Relaxed structures: SnSSe

The amount of Nb in SnSSe was varied, by putting it in place of one Sn atom (site 2 of 2) in cells of 24 and 12 atoms. In each cell the atoms and the lattice relaxed.

Nb substituting for Sn (site 2 of 2) in SnSSe (P3m1), 12.5% Nb, spin-polarized, relaxed in PBE+D3(BJ) (GPAW):
{"group": "P3m1", "cell": {"a": 7.509, "c": 11.706}, "sites": [["Nb", "1a", 0, 0, 0.9222], ["S", "1a", 0, 0, 0.2409], ["S", "1c", "2/3", "1/3", 0.0068], ["S", "3d", 0.1657, 0.3315, 0.0063], ["S", "3d", 0.5006, 0.0012, 0.2388], ["Se", "1b", "1/3", "2/3", 0.7429], ["Se", "1c", "2/3", "1/3", 0.5027], ["Se", "3d", 0.1673, 0.3347, 0.5008], ["Se", "3d", 0.2999, 0.1499, 0.7553], ["Sn", "1b", "1/3", "2/3", 0.3618], ["Sn", "3d", 0.334, 0.167, 0.3641], ["Sn", "3d", 0.5039, 0.0078, 0.8755]]}

Nb substituting for Sn (site 2 of 2) in SnSSe (P3m1), 25% Nb, spin-polarized, relaxed in PBE+D3(BJ) (GPAW):
12
Lattice="1.8331 -3.1751 0 -3.6663 0 0 0 0 -23.7629" pbc="T T T"
Sn 0 0 -22.388
Se 0 -2.117 -20.747
Se -1.833 -1.058 -17.808
Sn 0 -2.117 -16.164
S 0 0 -14.684
S -1.833 -1.058 -11.88
Nb 0 0 -10.519
Se 0 -2.117 -8.919
Se -1.833 -1.058 -6.061
Sn 0 -2.117 -4.417
S 0 0 -2.938
S -1.833 -1.058 -0.111
